Relaxed structures from a DFT study of interstitial Ta in AlF3 (R-3c)

They can include metastable forms and reference structures, such as a clean host or a free molecule. Learned potentials proposed many of the starting structures, and made any amorphous part.

A periodic cell (Al38F114Ta, charge -1), relaxed in r2SCAN:
153
Lattice="0 0 -12.4844 7.326 9.8692 4.1615 12.21 -1.4099 -4.1615" pbc="T T T"
F 12.674 -0.008 -15.571
Al 12.241 1.433 -14.58
F 11.837 2.871 -13.57
F 6.304 0.351 -13.543
F 11.226 0.384 -13.535
F 8.771 1.091 -13.521
F 13.659 1.117 -13.527
F 16.199 5.337 -13.311
Al 9.803 0.007 -12.509
Al 12.248 4.275 -12.523
Al 4.917 -0.058 -12.429
F 10.848 -1.081 -11.513
F 8.402 -0.388 -11.505
F 3.388 -0.332 -11.461
F 10.213 1.415 -11.453
F 8.338 3.162 -11.459
F 13.257 3.193 -11.49
F 10.813 3.885 -11.477
F 12.642 5.675 -11.468
F 5.307 1.403 -11.432
F 3.441 3.066 -11.449
F 5.877 3.879 -11.417
F 15.73 3.866 -11.401
F 15.696 7.415 -11.447
F 18.114 8.116 -11.435
Al 4.881 2.787 -10.389
Al 9.785 2.829 -10.426
Al 14.659 2.828 -10.408
Al 17.108 7.039 -10.403
Al 12.213 7.077 -10.395
F 1.936 0.034 -9.393
F 7.038 -0.028 -9.401
F 11.874 0.01 -9.372
F 8.765 1.818 -9.365
F 13.652 1.777 -9.366
F 11.214 2.485 -9.37
F 4.479 4.226 -9.351
F 14.191 4.247 -9.413
F 9.353 4.263 -9.423
F 16.07 5.947 -9.438
F 11.199 5.988 -9.373
F 8.744 6.72 -9.371
F 13.63 6.703 -9.366
F 11.734 8.464 -9.378
F 16.711 8.478 -9.403
F 9.472 -0.81 -9.295
F 3.866 1.733 -9.349
F 6.305 2.443 -9.34
F 6.352 5.962 -9.347
Al 2.424 1.418 -8.337
Al 7.358 1.362 -8.335
Al 12.229 1.415 -8.321
Al 4.973 5.592 -8.257
Al 9.762 5.643 -8.348
Al 14.662 5.642 -8.346
F 15.657 4.398 -7.46
F 10.774 4.516 -7.364
F 15.2 6.998 -7.351
F 13.251 0.33 -7.303
F 3.395 0.387 -7.259
F 5.908 0.965 -7.323
F 1.002 1.084 -7.301
F 2.849 2.834 -7.295
F 7.755 2.798 -7.282
F 12.668 2.825 -7.275
F 5.928 4.495 -7.265
F 8.342 5.268 -7.293
F 13.238 5.293 -7.263
F 10.141 7.042 -7.293
F 8.276 8.779 -7.31
F 13.22 8.779 -7.315
F 8.418 0.431 -7.227
F 10.826 1.14 -7.23
F 5.416 7.009 -7.209
Al 0.028 -0.004 -6.258
Al 4.853 -0.043 -6.27
Al 12.17 4.23 -6.264
Al 9.679 8.479 -6.283
Al 9.8 0.088 -6.166
Al 7.36 4.193 -6.231
Al 15.281 8.424 -5.959
F 16.308 5.263 -5.324
F 11.516 5.577 -5.27
F 13.257 7.249 -5.32
F 6.288 -0.36 -5.213
F 4.461 1.381 -5.24
F 14.148 1.357 -5.225
F 6.347 3.088 -5.23
F 11.209 3.131 -5.196
F 3.883 3.85 -5.209
F 8.781 3.912 -5.181
F 13.656 3.944 -5.206
F 6.881 5.6 -5.199
F 8.672 7.375 -5.231
F 18.602 7.365 -5.216
F 11.014 8.158 -5.208
F 11.206 -0.201 -5.065
F 9.315 1.461 -5.145
F 6.283 8.116 -5.146
Ta 14.915 6.344 -4.307
Al 12.196 -1.384 -4.163
Al 14.683 2.716 -4.214
Al 4.9 2.753 -4.204
Al 11.908 7.024 -4.208
Al 9.775 2.844 -4.122
Al 7.283 7.018 -4.14
Al 17.182 7.427 -4.092
F 14.518 8.048 -3.38
F 15.226 4.101 -3.299
F 12.93 5.929 -3.258
F 13.238 2.472 -3.164
F 5.404 4.151 -3.204
F 10.51 6.706 -3.172
F 2.883 -0.02 -3.111
F 7.786 0.041 -3.115
F 5.909 1.706 -3.148
F 10.79 1.765 -3.106
F 3.478 2.435 -3.137
F 8.331 2.516 -3.085
F 10.178 4.231 -3.082
F 8.221 5.907 -3.076
F 5.833 6.669 -3.105
F 7.765 8.422 -3.114
F 12.258 8.404 -3.128
F 17.777 8.566 -2.891
Al 4.841 5.468 -2.183
Al 2.463 1.373 -2.079
Al 7.319 1.418 -2.056
Al 9.688 5.622 -2.044
Al 14.878 5.787 -1.858
F 3.857 4.278 -1.216
F 1.409 0.323 -1.055
F 13.71 4.625 -1.072
F 11.183 5.328 -1.058
F 8.791 9.527 -1.056
F 3.868 1.056 -1.013
F 6.871 2.818 -1.028
F 8.72 4.545 -1.017
F 6.234 5.25 -1.044
F 9.296 7.031 -1.004
F 11.189 8.798 -0.999
F 16.088 8.848 -1.013
F 14.174 7.068 -0.862
Al 7.283 4.226 0.02
Al 9.766 8.45 0.01
Al 14.652 8.519 0.037
F 7.727 5.642 1.031
F 10.788 7.371 1.027
F 5.971 7.458 1.005
F 8.369 8.142 1.075
F 13.233 8.195 1.11
Al 7.31 7.072 2.071
F 6.882 8.486 3.127

A periodic cell (Al38F114Ta, charge +5), relaxed in r2SCAN:
153
Lattice="0 0 -12.4844 7.326 9.8692 4.1615 12.21 -1.4099 -4.1615" pbc="T T T"
F 12.65 -0.037 -15.685
Al 12.728 -0.106 -14.007
F 11.183 0.22 -13.475
F 6.318 0.313 -13.453
F 8.782 1.07 -13.532
F 13.768 1.114 -13.407
F 11.729 2.867 -13.399
F 16.112 5.284 -13.44
Al 4.858 0.027 -12.441
Al 9.654 -0.033 -12.409
Al 12.266 4.196 -12.113
F 3.344 -0.28 -11.456
F 10.184 1.414 -11.46
F 8.345 3.166 -11.454
F 12.692 5.703 -11.467
F 15.653 7.345 -11.492
F 18.106 8.181 -11.47
F 10.772 -1.057 -11.42
F 8.248 -0.305 -11.401
F 5.277 1.419 -11.391
F 13.309 3.075 -11.37
F 3.445 3.199 -11.415
F 5.879 3.917 -11.441
F 10.749 3.929 -11.378
F 15.676 3.918 -11.397
Al 4.916 2.842 -10.376
Al 9.709 2.764 -10.351
Al 17.077 7.073 -10.439
Al 12.204 7.126 -10.344
Al 14.763 2.887 -10.232
F 1.723 0.099 -9.496
F 11.863 0.038 -9.402
F 11.205 2.482 -9.365
F 14.22 4.316 -9.351
F 6.314 5.93 -9.37
F 11.22 5.945 -9.38
F 16.126 6.011 -9.361
F 8.748 6.696 -9.375
F 13.657 6.769 -9.357
F 16.629 8.469 -9.366
F 6.839 -0.023 -9.308
F 3.882 1.721 -9.311
F 8.728 1.688 -9.346
F 6.312 2.494 -9.321
F 4.424 4.222 -9.324
F 9.327 4.182 -9.334
F 11.743 8.495 -9.319
F 13.691 1.844 -9.243
Al 9.756 5.604 -8.359
Al 7.297 1.392 -8.291
Al 12.209 1.422 -8.296
Al 4.94 5.61 -8.264
Al 14.703 5.714 -8.32
Al 2.659 1.535 -8.079
F 1.042 1.1 -7.383
F 8.258 8.768 -7.364
F 8.298 0.305 -7.256
F 13.233 0.38 -7.253
F 5.851 1.028 -7.265
F 10.746 1.021 -7.327
F 5.872 4.503 -7.259
F 15.684 4.583 -7.299
F 8.332 5.297 -7.294
F 13.245 5.369 -7.299
F 10.226 7.023 -7.328
F 5.357 7.055 -7.268
F 3.451 0.247 -7.244
F 7.755 2.789 -7.241
F 10.765 4.554 -7.225
F 15.059 7.089 -7.246
F 13.125 8.787 -7.198
F 12.53 2.813 -7.137
F 3.02 2.867 -7.078
Al 9.704 8.404 -6.403
Al 9.752 -0.086 -6.319
Al 7.31 4.239 -6.265
Al 12.269 4.344 -6.301
Al 0.009 0.002 -6.217
Al 4.909 -0.018 -6.16
Al 14.6 8.467 -6.195
F 11.187 -0.346 -5.261
F 6.9 5.685 -5.253
F 11.709 5.779 -5.279
F 8.746 7.431 -5.255
F 6.356 8.268 -5.263
F 6.35 -0.384 -5.207
F 4.488 1.431 -5.18
F 9.429 1.363 -5.223
F 14.227 1.459 -5.167
F 6.399 3.156 -5.15
F 8.822 3.942 -5.242
F 13.7 3.953 -5.19
F 16.67 5.63 -5.24
F 18.558 7.369 -5.221
F 16.061 8.114 -5.2
F 11.054 8.335 -5.213
F 3.977 3.983 -5.095
F 13.576 7.369 -5.113
F 11.371 3.417 -4.757
Al 9.541 2.742 -4.254
Al 14.856 2.845 -4.28
Al 12.024 7.237 -4.287
Al 17.112 7.025 -4.227
Al 7.267 7.127 -4.248
Al 4.945 2.829 -4.108
F 12.838 5.394 -3.194
F 8.226 6.033 -3.17
F 15.589 6.711 -3.198
F 5.868 6.818 -3.194
F 17.515 8.39 -3.151
F 7.779 8.515 -3.175
F 7.766 -0.004 -3.11
F 2.912 0.061 -3.089
F 5.894 1.714 -3.078
F 3.488 2.54 -3.078
F 8.289 2.493 -3.11
F 13.289 2.589 -3.106
F 5.428 4.257 -3.118
F 15.092 4.254 -3.112
F 10.092 4.394 -3.119
F 10.687 6.75 -3.131
F 10.768 2.16 -2.971
F 12.589 8.346 -3.049
Ta 11.917 3.769 -2.609
Al 4.962 5.686 -2.154
Al 2.466 1.455 -2.069
Al 9.515 5.878 -2.052
Al 7.289 1.365 -2.02
Al 14.868 5.656 -2.05
F 13.459 4.381 -1.176
F 11.227 5.155 -1.236
F 1.422 0.343 -1.074
F 4.016 4.566 -1.092
F 8.787 4.623 -1.058
F 6.386 5.356 -1.077
F 14.148 6.928 -1.1
F 16.074 8.742 -1.06
F 3.869 1.123 -0.992
F 6.925 2.826 -1.032
F 9.307 7.144 -0.955
F 11.206 8.802 -0.982
F 8.793 9.577 -1.05
Al 7.307 4.233 0.007
Al 14.654 8.452 0.016
Al 9.768 8.551 0.092
F 7.779 5.638 1.014
F 5.851 7.334 1.011
F 13.218 8.126 1.034
F 10.78 7.402 1.067
F 8.318 8.164 1.074
Al 7.31 7.008 2.049
F 6.806 8.403 3.064
Al 7.274 9.8 3.994

A periodic cell (Al38F114Ta, charge -2, atomic moments summing to 0.7 μB), relaxed in r2SCAN:
153
Lattice="0 0 -12.4844 7.326 9.8692 4.1615 12.21 -1.4099 -4.1615" pbc="T T T"
F 12.626 0.101 -15.421
Al 12.301 1.601 -14.595
F 11.807 2.966 -13.57
F 15.97 5.088 -13.565
F 6.228 0.474 -13.502
F 11.35 0.592 -13.471
F 8.761 1.05 -13.531
F 13.728 1.243 -13.489
Al 9.761 -0.175 -12.515
Al 4.846 0.019 -12.47
Al 12.226 4.288 -12.459
F 15.366 7.315 -11.581
F 10.173 1.376 -11.479
F 8.341 3.156 -11.451
F 13.254 3.201 -11.454
F 5.898 3.878 -11.469
F 3.431 -0.359 -11.415
F 8.344 -0.315 -11.369
F 5.275 1.406 -11.393
F 10.798 3.878 -11.442
F 15.706 3.881 -11.41
F 12.63 5.674 -11.432
F 10.742 -1.04 -11.19
Al 4.87 2.834 -10.407
Al 9.781 2.763 -10.437
Al 14.681 2.85 -10.392
Al 12.168 7.074 -10.386
Al 16.409 7.725 -10.161
Ta 18.803 8.444 -10.225
F 6.317 5.851 -9.499
F 6.854 0.009 -9.363
F 3.868 1.748 -9.357
F 8.73 1.743 -9.401
F 13.651 1.788 -9.366
F 11.211 2.441 -9.384
F 6.314 2.507 -9.382
F 9.379 4.158 -9.35
F 14.249 4.24 -9.351
F 11.179 5.958 -9.371
F 16.033 6.103 -9.362
F 8.794 6.581 -9.437
F 15.078 8.467 -9.378
F 1.99 0.037 -9.324
F 11.856 -0.002 -9.296
F 4.463 4.177 -9.324
F 13.525 6.623 -9.338
F 11.762 8.475 -9.348
Al 7.294 1.436 -8.358
Al 12.237 1.42 -8.302
Al 2.426 1.472 -8.321
Al 4.922 5.649 -8.336
Al 9.762 5.604 -8.33
Al 14.652 5.667 -8.326
F 8.329 0.403 -7.373
F 5.453 7.004 -7.449
F 3.401 0.351 -7.301
F 13.255 0.383 -7.281
F 0.98 1.096 -7.297
F 5.854 1.096 -7.303
F 10.793 1.106 -7.277
F 7.746 2.817 -7.288
F 12.635 2.848 -7.288
F 5.908 4.52 -7.291
F 10.78 4.558 -7.279
F 15.694 4.59 -7.306
F 8.337 5.28 -7.288
F 13.22 5.303 -7.284
F 10.193 7.018 -7.279
F 13.202 8.815 -7.28
F 2.885 2.823 -7.237
F 15.032 7.02 -7.215
F 8.259 8.664 -6.95
Al 4.807 0.04 -6.268
Al 9.708 0.05 -6.293
Al 0.018 -0.002 -6.184
Al 7.318 4.223 -6.241
Al 12.22 4.255 -6.246
Al 9.786 8.417 -6.205
Al 14.642 8.475 -6.247
F 8.455 -0.742 -5.292
F 9.387 1.506 -5.259
F 10.992 -0.479 -5.227
F 6.142 -0.26 -5.168
F 4.381 1.453 -5.23
F 14.238 1.469 -5.214
F 6.305 3.139 -5.207
F 11.231 3.215 -5.184
F 3.877 3.913 -5.165
F 8.769 3.909 -5.201
F 13.678 3.939 -5.249
F 6.963 5.594 -5.153
F 16.707 5.644 -5.22
F 11.779 5.679 -5.223
F 13.633 7.414 -5.186
F 6.516 8.014 -5.156
F 16.069 8.095 -5.214
F 11.239 8.168 -5.19
F 18.582 7.36 -5.135
F 8.947 7.29 -5.022
Al 9.783 2.851 -4.162
Al 14.691 2.856 -4.216
Al 12.213 7.067 -4.154
Al 17.101 7.056 -4.153
Al 4.866 2.816 -4.143
Al 7.421 6.993 -4.103
F 2.932 0.014 -3.157
F 7.643 0.014 -3.157
F 13.257 2.622 -3.163
F 15.083 4.267 -3.195
F 13.203 5.959 -3.158
F 15.631 6.691 -3.193
F 17.445 8.538 -3.222
F 5.904 1.776 -3.134
F 10.827 1.845 -3.128
F 3.461 2.473 -3.085
F 8.361 2.467 -3.127
F 5.325 4.242 -3.133
F 10.213 4.266 -3.116
F 5.944 6.71 -3.108
F 10.786 6.722 -3.106
F 7.797 8.452 -3.057
F 12.613 8.487 -3.117
F 8.333 5.916 -3.034
Al 7.334 1.391 -2.069
Al 4.915 5.658 -2.102
Al 14.659 5.659 -2.108
Al 2.415 1.368 -2.016
Al 9.794 5.65 -2.042
F 14.141 7.119 -1.179
F 1.527 0.324 -1.055
F 6.934 2.847 -1.076
F 3.917 4.582 -1.069
F 13.603 4.635 -1.062
F 6.344 5.295 -1.057
F 16.993 7.184 -1.093
F 11.154 8.785 -1.086
F 3.897 1.136 -1.001
F 8.813 4.542 -1.021
F 11.205 5.378 -0.992
F 9.335 7.065 -1.041
F 8.793 9.567 -1.029
Al 18.167 7.827 -0.067
Al 14.498 8.501 -0.072
Al 7.344 4.216 -0.018
Al 9.767 8.478 0.022
F 3.452 3.199 1.035
F 7.784 5.631 0.972
F 5.913 7.385 1.021
F 8.335 8.102 1.005
F 13.073 8.161 0.993
F 10.733 7.366 1.054
Al 7.349 6.998 2.05
F 7.153 8.311 3.168

A periodic cell (Al38F114Ta, atomic moments summing to 0.7 μB), relaxed in r2SCAN:
153
Lattice="0 0 -12.4844 7.326 9.8692 4.1615 12.21 -1.4099 -4.1615" pbc="T T T"
F 12.665 -0.013 -15.579
Al 12.167 1.353 -14.519
F 11.772 2.859 -13.552
F 6.347 0.354 -13.524
F 8.761 1.063 -13.507
F 13.638 1.081 -13.502
F 11.25 0.287 -13.407
Al 4.912 0.005 -12.49
Al 9.751 -0.021 -12.464
Al 12.196 4.256 -12.468
F 3.454 -0.339 -11.479
F 8.335 3.144 -11.506
F 13.229 3.165 -11.479
F 15.659 3.895 -11.457
F 15.673 7.394 -11.456
F 10.747 -1.118 -11.428
F 8.313 -0.373 -11.436
F 5.346 1.396 -11.426
F 10.16 1.387 -11.429
F 3.509 3.108 -11.364
F 5.923 3.889 -11.444
F 10.785 3.869 -11.44
F 12.665 5.629 -11.394
F 18.116 8.136 -11.431
Al 4.944 2.805 -10.367
Al 9.735 2.823 -10.428
Al 14.65 2.803 -10.433
Al 12.222 7.069 -10.417
Al 17.109 7.062 -10.408
F 13.622 1.651 -9.5
F 9.23 4.302 -9.514
F 11.736 -0.054 -9.384
F 2 0.03 -9.399
F 6.877 -0.001 -9.363
F 8.738 1.765 -9.374
F 11.159 2.446 -9.39
F 4.488 4.242 -9.369
F 14.237 4.221 -9.386
F 6.304 6.011 -9.372
F 11.151 6.032 -9.411
F 16.105 5.982 -9.363
F 13.671 6.726 -9.39
F 8.722 6.817 -9.394
F 11.825 8.465 -9.367
F 16.659 8.456 -9.365
F 3.912 1.732 -9.341
F 6.349 2.493 -9.342
Al 12.218 1.334 -8.405
Al 14.671 5.638 -8.351
Al 9.668 5.698 -8.43
Al 2.45 1.405 -8.329
Al 7.333 1.401 -8.313
Al 4.878 5.66 -8.33
F 12.768 2.806 -7.577
F 10.635 4.47 -7.609
F 13.16 5.342 -7.4
F 3.465 0.334 -7.28
F 8.35 0.291 -7.345
F 13.258 0.365 -7.296
F 10.803 1.047 -7.312
F 1.014 1.058 -7.286
F 5.905 1.11 -7.255
F 2.903 2.823 -7.316
F 7.756 2.822 -7.293
F 5.872 4.575 -7.306
F 15.663 4.557 -7.281
F 8.285 5.325 -7.341
F 10.187 7.023 -7.283
F 15.043 7.021 -7.259
F 5.315 7.054 -7.274
F 8.342 8.791 -7.321
F 13.208 8.781 -7.285
Al 12.068 4.134 -6.716
Al 9.779 -0.052 -6.293
Al 7.288 4.246 -6.274
Al 9.768 8.479 -6.268
Al 4.888 0.053 -6.202
Al 14.613 8.44 -6.23
F 9.235 1.312 -5.281
F 6.252 3.17 -5.259
F 11.162 -0.38 -5.216
F 6.321 -0.287 -5.165
F 4.429 1.438 -5.187
F 3.841 3.898 -5.193
F 8.618 3.881 -5.19
F 16.657 5.627 -5.226
F 6.889 5.67 -5.226
F 18.524 7.346 -5.226
F 8.774 7.409 -5.22
F 13.558 7.39 -5.185
F 6.331 8.14 -5.202
F 16.048 8.097 -5.205
F 11.192 8.284 -5.17
F 12.189 2.064 -5.068
F 13.986 3.886 -5.127
F 11.392 5.868 -4.877
Al 9.705 2.693 -4.305
Ta 11.933 3.875 -4.281
Al 12.207 -1.386 -4.168
Al 4.885 2.843 -4.161
Al 17.076 7.029 -4.196
Al 7.351 7.054 -4.18
Al 14.87 2.785 -4.115
Al 12.134 7.23 -4.071
F 5.34 4.258 -3.154
F 15.627 6.7 -3.152
F 17.529 8.427 -3.167
F 2.886 0.044 -3.104
F 7.776 0.011 -3.127
F 5.921 1.77 -3.139
F 3.476 2.508 -3.112
F 8.364 2.504 -3.117
F 13.156 5.944 -3.134
F 8.396 6.034 -3.117
F 5.91 6.731 -3.14
F 7.776 8.46 -3.133
F 12.741 8.543 -3.072
F 10.669 1.524 -2.968
F 13.309 2.511 -3.012
F 15.172 4.205 -3.015
F 10.452 4.552 -2.919
F 10.782 7.045 -2.863
Al 2.47 1.437 -2.065
Al 7.352 1.429 -2.083
Al 4.925 5.647 -2.1
Al 14.657 5.654 -2.069
Al 7.323 9.843 -2.103
Al 9.776 5.828 -1.956
F 3.929 1.041 -1.068
F 6.919 2.86 -1.073
F 13.607 4.606 -1.055
F 6.388 5.362 -1.073
F 14.198 7.072 -1.067
F 16.071 8.746 -1.095
F 1.426 0.377 -1.047
F 2.26 2.794 -0.964
F 4.096 4.521 -0.97
F 8.79 4.637 -1.022
F 16.072 5.352 -1.003
F 11.194 8.851 -1.008
F 8.749 9.583 -1.027
F 11.191 5.471 -0.855
F 9.219 7.14 -0.932
Al 7.342 4.262 -0.018
Al 9.753 8.536 0.041
Al 14.666 8.473 -0.009
F 7.738 5.678 1.043
F 5.853 7.377 1.023
F 10.778 7.443 1.043
F 13.234 8.126 1.024
F 8.299 8.214 1.071
Al 7.282 7.098 2.057
F 6.858 8.483 3.12

A periodic cell (Al38F114Ta, charge +2, atomic moments summing to 0.8 μB), relaxed in r2SCAN:
153
Lattice="0 0 -12.4844 7.326 9.8692 4.1615 12.21 -1.4099 -4.1615" pbc="T T T"
F 12.591 0.056 -15.619
Al 12.164 1.345 -14.476
F 6.311 0.298 -13.476
F 8.743 1.053 -13.486
F 13.667 1.106 -13.548
F 11.829 2.832 -13.537
F 11.219 0.29 -13.433
F 16.132 5.327 -13.442
Al 4.873 0 -12.45
Al 9.743 -0.028 -12.435
Al 12.212 4.231 -12.443
F 3.409 -0.305 -11.464
F 10.755 -1.116 -11.418
F 8.31 -0.344 -11.405
F 5.344 1.383 -11.386
F 10.181 1.389 -11.41
F 8.336 3.151 -11.448
F 13.25 3.184 -11.437
F 5.889 3.887 -11.411
F 10.785 3.861 -11.439
F 15.694 3.893 -11.411
F 12.605 5.654 -11.441
F 15.668 7.377 -11.438
F 18.095 8.165 -11.441
F 3.473 3.032 -11.327
Al 9.749 2.814 -10.391
Al 14.675 2.811 -10.388
Al 12.216 7.074 -10.394
Al 17.129 7.067 -10.411
Al 4.955 2.782 -10.316
F 11.741 -0.047 -9.362
F 1.95 0.064 -9.385
F 13.626 1.711 -9.404
F 9.306 4.279 -9.422
F 16.164 5.962 -9.365
F 13.703 6.724 -9.421
F 8.738 6.795 -9.371
F 6.877 -0.008 -9.327
F 3.921 1.719 -9.293
F 8.764 1.747 -9.334
F 6.374 2.495 -9.308
F 11.184 2.478 -9.33
F 4.498 4.221 -9.323
F 14.251 4.226 -9.33
F 6.341 5.977 -9.344
F 11.2 6.003 -9.332
F 16.666 8.446 -9.344
F 11.791 8.462 -9.338
Al 12.199 1.329 -8.366
Al 9.688 5.706 -8.379
Al 14.743 5.681 -8.374
Al 2.448 1.411 -8.299
Al 7.342 1.395 -8.282
Al 4.936 5.626 -8.271
F 12.722 2.775 -7.377
F 10.65 4.517 -7.395
F 13.22 5.445 -7.397
F 8.335 0.285 -7.293
F 13.23 0.351 -7.266
F 1.002 1.076 -7.273
F 10.777 1.061 -7.255
F 2.874 2.823 -7.278
F 15.671 4.577 -7.251
F 8.328 5.304 -7.276
F 5.365 7.053 -7.26
F 10.181 7.061 -7.255
F 15.076 7.058 -7.271
F 8.301 8.82 -7.297
F 3.459 0.331 -7.248
F 5.904 1.112 -7.227
F 7.8 2.798 -7.239
F 5.92 4.545 -7.238
F 13.181 8.773 -7.244
Al 12.193 4.264 -6.732
Al 9.746 -0.067 -6.257
Al 9.722 8.524 -6.261
Al 4.887 0.071 -6.16
Al 7.353 4.206 -6.218
Al 14.623 8.461 -6.221
F 11.169 -0.317 -5.2
F 4.434 1.449 -5.152
F 14.299 1.45 -5.157
F 6.349 3.144 -5.161
F 8.819 3.802 -5.181
F 3.882 3.896 -5.172
F 6.982 5.621 -5.171
F 16.668 5.596 -5.195
F 18.519 7.348 -5.21
F 8.8 7.42 -5.193
F 13.54 7.402 -5.178
F 6.362 8.139 -5.212
F 16.031 8.072 -5.174
F 11.162 8.382 -5.153
F 6.328 -0.292 -5.142
F 9.169 1.259 -5.149
F 11.152 2.681 -4.992
F 14.055 3.936 -5.049
F 11.404 5.963 -4.972
Al 12.186 -1.39 -4.178
Ta 12.228 4.233 -4.206
Al 17.088 7.018 -4.177
Al 7.36 7.067 -4.174
Al 9.588 2.595 -4.108
Al 14.955 2.726 -4.095
Al 4.897 2.838 -4.123
Al 12.105 7.358 -4.108
F 13.163 2.548 -3.217
F 10.313 4.272 -3.23
F 13.154 5.881 -3.233
F 2.878 0.028 -3.085
F 7.76 0.01 -3.091
F 5.869 1.739 -3.07
F 3.456 2.528 -3.079
F 5.355 4.255 -3.131
F 8.414 5.994 -3.133
F 15.622 6.64 -3.14
F 5.932 6.728 -3.133
F 17.512 8.417 -3.133
F 7.79 8.45 -3.112
F 8.245 2.532 -3.027
F 15.164 4.133 -2.957
F 12.733 8.535 -3.022
F 10.634 1.712 -2.918
F 10.815 6.884 -2.909
Al 2.461 1.428 -2.061
Al 4.956 5.65 -2.093
Al 7.325 9.841 -2.084
Al 7.278 1.38 -2.005
Al 14.744 5.624 -1.986
Al 9.737 5.732 -1.986
F 8.781 4.541 -1.067
F 13.619 4.596 -1.059
F 6.4 5.335 -1.056
F 11.195 5.271 -1.055
F 14.197 7.048 -1.069
F 16.075 8.712 -1.058
F 1.42 0.393 -1.019
F 3.891 1.096 -1.01
F 6.868 2.808 -0.986
F 4.105 4.478 -0.978
F 11.196 8.831 -0.999
F 8.752 9.551 -1.02
F 9.289 7.069 -0.942
Al 7.327 4.23 0.02
Al 9.757 8.504 0.049
Al 14.656 8.463 0.021
F 7.757 5.651 1.046
F 5.857 7.358 1.045
F 13.216 8.128 1.034
F 10.765 7.413 1.073
F 8.303 8.173 1.063
Al 7.296 7.073 2.07
F 6.862 8.487 3.11

A periodic cell (Al38F114Ta, charge +4, atomic moments summing to 0.9 μB), relaxed in r2SCAN:
153
Lattice="0 0 -12.4844 7.326 9.8692 4.1615 12.21 -1.4099 -4.1615" pbc="T T T"
F 12.624 0.007 -15.648
Al 12.286 1.199 -14.469
F 6.291 0.289 -13.486
F 11.113 0.417 -13.539
F 8.721 1.064 -13.496
F 13.67 1.091 -13.466
F 16.149 5.304 -13.512
Al 4.866 0.003 -12.436
Al 9.694 -0.035 -12.44
Al 12.236 4.328 -12.401
F 10.791 -1.078 -11.485
F 8.344 3.159 -11.461
F 13.243 3.165 -11.547
F 10.799 3.817 -11.548
F 15.664 3.899 -11.468
F 15.666 7.368 -11.472
F 18.096 8.159 -11.482
F 3.417 -0.306 -11.431
F 8.283 -0.348 -11.422
F 5.367 1.375 -11.384
F 10.178 1.384 -11.439
F 3.53 3.052 -11.408
F 5.89 3.885 -11.434
F 12.651 5.705 -11.447
Al 9.751 2.793 -10.406
Al 14.683 2.825 -10.409
Al 12.203 7.118 -10.372
Al 17.114 7.063 -10.44
Al 4.974 2.778 -10.332
F 2.018 0.021 -9.371
F 11.764 -0.024 -9.392
F 8.764 1.73 -9.354
F 13.624 1.778 -9.4
F 11.201 2.49 -9.36
F 4.47 4.224 -9.375
F 9.372 4.251 -9.423
F 14.215 4.251 -9.382
F 6.338 5.956 -9.379
F 11.205 5.99 -9.363
F 16.126 5.988 -9.388
F 13.639 6.729 -9.351
F 8.742 6.761 -9.41
F 16.667 8.469 -9.385
F 6.87 -0.045 -9.324
F 3.914 1.732 -9.316
F 6.376 2.49 -9.308
F 11.748 8.489 -9.336
Al 12.21 1.355 -8.38
Al 9.708 5.689 -8.4
Al 14.713 5.672 -8.376
Al 2.509 1.369 -8.262
Al 7.348 1.375 -8.298
Al 4.93 5.619 -8.311
F 3.494 0.274 -7.263
F 8.356 0.278 -7.305
F 13.254 0.372 -7.295
F 1.031 1.072 -7.291
F 10.795 1.053 -7.285
F 2.892 2.806 -7.259
F 12.659 2.797 -7.277
F 5.869 4.511 -7.291
F 10.715 4.59 -7.294
F 15.672 4.568 -7.312
F 8.311 5.286 -7.34
F 5.344 7.041 -7.291
F 15.069 7.043 -7.274
F 10.169 7.052 -7.303
F 8.3 8.806 -7.32
F 5.915 1.054 -7.249
F 7.789 2.786 -7.241
F 13.256 5.355 -7.24
F 13.166 8.749 -7.232
Al 12.19 4.251 -6.515
Al 9.783 -0.101 -6.314
Al 7.293 4.237 -6.291
Al 9.718 8.485 -6.291
Al 4.908 0.033 -6.169
Al 14.623 8.441 -6.231
F 16.664 5.614 -5.251
F 18.536 7.354 -5.259
F 6.353 8.171 -5.256
F 6.344 -0.321 -5.166
F 11.194 -0.326 -5.226
F 9.314 1.328 -5.242
F 4.457 1.439 -5.178
F 14.251 1.484 -5.195
F 6.363 3.154 -5.187
F 11.216 3.217 -5.177
F 3.89 3.915 -5.196
F 8.781 3.92 -5.234
F 6.93 5.649 -5.235
F 13.587 7.299 -5.164
F 8.781 7.389 -5.231
F 11.171 8.107 -5.235
F 16.053 8.088 -5.203
F 13.515 3.894 -5.001
F 11.755 5.434 -4.993
Al 9.477 2.692 -4.264
Al 14.979 2.713 -4.177
Al 4.901 2.844 -4.155
Al 17.114 7.016 -4.232
Al 7.331 7.092 -4.226
Al 12.164 7.231 -4.143
Ta 12.114 3.951 -3.439
F 10.975 2.017 -3.279
F 5.374 4.265 -3.165
F 10.154 4.268 -3.162
F 13.133 5.763 -3.151
F 15.62 6.669 -3.189
F 5.915 6.773 -3.182
F 17.546 8.39 -3.163
F 7.8 8.463 -3.152
F 2.916 0.042 -3.093
F 7.774 0.017 -3.109
F 5.895 1.752 -3.106
F 13.396 2.422 -3.07
F 3.479 2.535 -3.083
F 15.088 4.181 -3.131
F 8.346 5.999 -3.146
F 10.796 6.691 -3.103
F 8.328 2.475 -3.042
F 12.693 8.428 -3.028
Al 4.965 5.684 -2.169
Al 2.471 1.431 -2.083
Al 7.341 9.854 -2.107
Al 7.257 1.362 -2.013
Al 14.799 5.667 -2.023
Al 9.641 5.795 -1.98
F 11.871 3.007 -1.441
F 1.422 0.385 -1.052
F 3.972 4.571 -1.119
F 8.773 4.572 -1.063
F 13.609 4.583 -1.144
F 6.356 5.317 -1.077
F 11.198 5.299 -1.11
F 14.213 7.036 -1.08
F 16.091 8.753 -1.064
F 3.872 1.125 -0.985
F 6.881 2.815 -1.027
F 9.296 7.138 -0.988
F 11.209 8.809 -1.009
F 8.768 9.578 -1.03
Al 7.311 4.224 0.006
Al 14.667 8.469 0.017
Al 9.765 8.541 0.052
F 7.763 5.648 1.003
F 5.858 7.34 0.997
F 8.312 8.176 1.046
F 10.773 7.415 1.051
F 13.233 8.141 1.051
Al 7.302 7.049 2.033
F 6.846 8.452 3.07
Al 7.303 9.826 4.087
